Relaxed structures: Zn7S4Se3

The S and Se atoms of Zn7S4Se3 were arranged in different patterns on the sites that they share. All patterns used one cell of 14 atoms with 7 of these sites, and the atoms and the lattice relaxed.

Zn7S4Se3 (R3m), R3m order with 29% unlike pairs, relaxed in r2SCAN (VASP):
{"group": "R3m", "cell": {"a": 3.894, "c": 66.78}, "sites": [["S", "3a", 0, 0, 0.0355], ["S", "3a", 0, 0, 0.1773], ["S", "3a", 0, 0, 0.3229], ["S", "3a", 0, 0, 0.4647], ["Se", "3a", 0, 0, 0.6081], ["Se", "3a", 0, 0, 0.7498], ["Se", "3a", 0, 0, 0.8916], ["Zn", "3a", 0, 0, 0.0005], ["Zn", "3a", 0, 0, 0.1423], ["Zn", "3a", 0, 0, 0.288], ["Zn", "3a", 0, 0, 0.4298], ["Zn", "3a", 0, 0, 0.5715], ["Zn", "3a", 0, 0, 0.7131], ["Zn", "3a", 0, 0, 0.8549]]}

Zn7S4Se3 (R3m), R3m order with 29% unlike pairs, relaxed in PBEsol (VASP):
{"group": "R3m", "cell": {"a": 3.873, "c": 66.479}, "sites": [["S", "3a", 0, 0, 0.0356], ["S", "3a", 0, 0, 0.1773], ["S", "3a", 0, 0, 0.323], ["S", "3a", 0, 0, 0.4647], ["Se", "3a", 0, 0, 0.6081], ["Se", "3a", 0, 0, 0.7498], ["Se", "3a", 0, 0, 0.8915], ["Zn", "3a", 0, 0, 0.0005], ["Zn", "3a", 0, 0, 0.1423], ["Zn", "3a", 0, 0, 0.2881], ["Zn", "3a", 0, 0, 0.4299], ["Zn", "3a", 0, 0, 0.5715], ["Zn", "3a", 0, 0, 0.7131], ["Zn", "3a", 0, 0, 0.8548]]}

Zn7S4Se3 (R3m), R3m order with 29% unlike pairs, relaxed in LDA (CP2K):
{"group": "R3m", "cell": {"a": 3.838, "c": 65.867}, "sites": [["S", "3a", 0, 0, 0.5353], ["S", "3a", 0, 0, 0.677], ["S", "3a", 0, 0, 0.8228], ["S", "3a", 0, 0, 0.9644], ["Se", "3a", 0, 0, 0.1085], ["Se", "3a", 0, 0, 0.2502], ["Se", "3a", 0, 0, 0.3919], ["Zn", "3a", 0, 0, 0.1453], ["Zn", "3a", 0, 0, 0.2869], ["Zn", "3a", 0, 0, 0.4285], ["Zn", "3a", 0, 0, 0.5701], ["Zn", "3a", 0, 0, 0.7118], ["Zn", "3a", 0, 0, 0.8578], ["Zn", "3a", 0, 0, 0.9994]]}

Zn7S4Se3 (R3m), R3m order with 43% unlike pairs, relaxed in r2SCAN (VASP):
{"group": "R3m", "cell": {"a": 3.893, "c": 66.811}, "sites": [["S", "3a", 0, 0, 0.3933], ["S", "3a", 0, 0, 0.5349], ["S", "3a", 0, 0, 0.8223], ["S", "3a", 0, 0, 0.964], ["Se", "3a", 0, 0, 0.1081], ["Se", "3a", 0, 0, 0.2498], ["Se", "3a", 0, 0, 0.679], ["Zn", "3a", 0, 0, 0.1447], ["Zn", "3a", 0, 0, 0.2865], ["Zn", "3a", 0, 0, 0.4281], ["Zn", "3a", 0, 0, 0.5698], ["Zn", "3a", 0, 0, 0.7157], ["Zn", "3a", 0, 0, 0.8572], ["Zn", "3a", 0, 0, 0.9989]]}

Zn7S4Se3 (R3m), R3m order with 43% unlike pairs, relaxed in PBEsol (VASP):
{"group": "R3m", "cell": {"a": 3.873, "c": 66.495}, "sites": [["S", "3a", 0, 0, 0.3932], ["S", "3a", 0, 0, 0.5349], ["S", "3a", 0, 0, 0.8223], ["S", "3a", 0, 0, 0.964], ["Se", "3a", 0, 0, 0.1081], ["Se", "3a", 0, 0, 0.2498], ["Se", "3a", 0, 0, 0.679], ["Zn", "3a", 0, 0, 0.1448], ["Zn", "3a", 0, 0, 0.2865], ["Zn", "3a", 0, 0, 0.428], ["Zn", "3a", 0, 0, 0.5697], ["Zn", "3a", 0, 0, 0.7157], ["Zn", "3a", 0, 0, 0.8573], ["Zn", "3a", 0, 0, 0.9989]]}

Zn7S4Se3 (R3m), R3m order with 43% unlike pairs, relaxed in LDA (CP2K):
{"group": "R3m", "cell": {"a": 3.838, "c": 65.873}, "sites": [["S", "3a", 0, 0, 0.3932], ["S", "3a", 0, 0, 0.5349], ["S", "3a", 0, 0, 0.8223], ["S", "3a", 0, 0, 0.964], ["Se", "3a", 0, 0, 0.1081], ["Se", "3a", 0, 0, 0.2498], ["Se", "3a", 0, 0, 0.679], ["Zn", "3a", 0, 0, 0.1449], ["Zn", "3a", 0, 0, 0.2865], ["Zn", "3a", 0, 0, 0.428], ["Zn", "3a", 0, 0, 0.5697], ["Zn", "3a", 0, 0, 0.7157], ["Zn", "3a", 0, 0, 0.8573], ["Zn", "3a", 0, 0, 0.9989]]}

Zn7S4Se3 (R3m), R3m order with 14% unlike pairs, relaxed in r2SCAN (VASP):
{"group": "R3m", "cell": {"a": 3.893, "c": 66.789}, "sites": [["S", "3a", 0, 0, 0.2493], ["S", "3a", 0, 0, 0.5366], ["S", "3a", 0, 0, 0.8239], ["S", "3a", 0, 0, 0.9619], ["Se", "3a", 0, 0, 0.1097], ["Se", "3a", 0, 0, 0.3932], ["Se", "3a", 0, 0, 0.6767], ["Zn", "3a", 0, 0, 0.1464], ["Zn", "3a", 0, 0, 0.2843], ["Zn", "3a", 0, 0, 0.4297], ["Zn", "3a", 0, 0, 0.5716], ["Zn", "3a", 0, 0, 0.7133], ["Zn", "3a", 0, 0, 0.8589], ["Zn", "3a", 0, 0, 0.9968]]}

Zn7S4Se3 (R3m), R3m order with 14% unlike pairs, relaxed in PBEsol (VASP):
{"group": "R3m", "cell": {"a": 3.873, "c": 66.481}, "sites": [["S", "3a", 0, 0, 0.0382], ["S", "3a", 0, 0, 0.176], ["S", "3a", 0, 0, 0.4634], ["S", "3a", 0, 0, 0.7508], ["Se", "3a", 0, 0, 0.3233], ["Se", "3a", 0, 0, 0.6068], ["Se", "3a", 0, 0, 0.8902], ["Zn", "3a", 0, 0, 0.0034], ["Zn", "3a", 0, 0, 0.141], ["Zn", "3a", 0, 0, 0.2868], ["Zn", "3a", 0, 0, 0.4284], ["Zn", "3a", 0, 0, 0.5702], ["Zn", "3a", 0, 0, 0.7158], ["Zn", "3a", 0, 0, 0.8535]]}

Zn7S4Se3 (R3m), R3m order with 14% unlike pairs, relaxed in LDA (CP2K):
{"group": "R3m", "cell": {"a": 3.838, "c": 65.875}, "sites": [["S", "3a", 0, 0, 0.0383], ["S", "3a", 0, 0, 0.1759], ["S", "3a", 0, 0, 0.4634], ["S", "3a", 0, 0, 0.7508], ["Se", "3a", 0, 0, 0.3233], ["Se", "3a", 0, 0, 0.6067], ["Se", "3a", 0, 0, 0.8902], ["Zn", "3a", 0, 0, 0.0034], ["Zn", "3a", 0, 0, 0.141], ["Zn", "3a", 0, 0, 0.2868], ["Zn", "3a", 0, 0, 0.4284], ["Zn", "3a", 0, 0, 0.5702], ["Zn", "3a", 0, 0, 0.7158], ["Zn", "3a", 0, 0, 0.8534]]}
